Crystal record: LiMg2NS (P4/mmm)

This crystal was built from LiCa2NS (P4/mmm) by replacing Ca by Mg.

Structure relaxed by r2SCAN in the program VASP. Also run on that structure: the hybrid HSE06 (VASP). Relaxed separately: PBEsol (VASP).

Computing times, on virtual CPUs of a shared Intel Xeon server
Method | k-points | One run
r2SCAN (VASP) | 8×8×9 | 70 s on 1 CPU
PBEsol (VASP) | 8×8×9 | 25 s on 1 CPU
rMGGAC (VASP) | 8×8×9 | 15 min on 1 CPU
HSE06 (VASP) | 8×8×8 | 6.4 min on 4 CPUs
RPA@r2SCAN (VASP) | n/a | 27 min on 8 CPUs
HSE06+BSE (VASP) | 7×7×8 | 9.6 min on 16 CPUs
One run is the wall time to compute the 5-atom cell from scratch, at fixed geometry with those k-points, plus any analysis of its bands, orbitals and charges, which differs between methods. HSE06 (VASP) takes its exact exchange from every second k-point along each axis. The time of a method with +BSE in its name includes its semilocal bands and screening, but not the run whose gap it borrows. The RPA's time for a cell covers about twenty starts of its program, on the primitive cell and several k-meshes, which count as one run.

A machine-learned potential finds that this structure, once disturbed, distorts and gains at least 23 meV per atom. The formation energy's elemental references include the S8 molecule. Optical values are for the mean permittivity over polarisations, from direct transitions, broadened by 0.1 eV or more, and lack excitons, local fields and phonons. They have a k-mesh of their own (18×18×20), which can leave them a few per cent off. For HSE06 they come from the transitions of r2SCAN, all moved by the difference between the direct gaps, which can jump by a few tenths of an eV where that gap changes its k-point or its bands. The onset of absorption is not the band gap. In tests on known crystals, it was typically 23% too low in PBEsol and 8% too low in r2SCAN, but 9% too high with the hybrid HSE06. In tests on transparent crystals, the index at 589 nm was typically 11% too high in PBEsol and 6% too high in r2SCAN, and 3 or 4% off with the hybrid HSE06.

The crystal is tetragonal (P4/mmm). Its primitive cell in JSON:
{"lattice_angstrom": [[4.1115, 0.0, 0.0], [0.0, 4.1115, 0.0], [0.0, 0.0, 3.9404]], "species": ["Li", "N", "S", "Mg", "Mg"], "fractional": [[0.0, 0.0, 0.0], [0.0, 0.0, 0.5], [0.5, 0.5, 0.0], [0.0, 0.5, 0.5], [0.5, 0.0, 0.5]]}

Property | r2SCAN | HSE06 | PBEsol
Band gap (eV) | 2.36 | 2.85 | 1.68
Formation energy (eV/atom) | −1.165 | n/a | −1.042
Volume per atom (Å³) | 13.32 | n/a | 13.33
Onset of strong absorption (10 per μm), in eV | 3.78 | 4.08 | 3.15
Reflectance at 589 nm (%) | 17.7 | 16.5 | 22.7
Refractive index at 589 nm | 2.45 | 2.37 | 2.82

In r2SCAN the gap is indirect; the valence edge is mainly N p and S p; the conduction edge is mainly Mg s and S s. Excitons were added by the Bethe-Salpeter equation (HSE06+BSE, in VASP), on r2SCAN bands moved rigidly to the gap of HSE06. The equation's k-mesh and limited bands can put its refractive index 5% off, or 10% near the absorption edge. HSE06's gap is often 1 to 3 eV too narrow in a wide-gap crystal, and about 1 eV in a thin film, which puts the excitons too low by as much, and an index up to 15% too high. In HSE06+BSE, the mean refractive index at 589 nm is 2.65.

At 0 K, PBEsol finds no imaginary vibration at the zone centre, though the machine-learned potential PET-OMat-S finds it unstable, with imaginary vibration in a supercell of 40 atoms (down to 161i cm⁻¹). The RPA's numerical error is about 5 meV per atom in a crystal with a clear gap and 15 in one without, or at times three times that, so it doesn't resolve smaller differences. In RPA@r2SCAN (VASP), at the r2SCAN geometry, this crystal's formation energy from the elements is −1.187 eV/atom.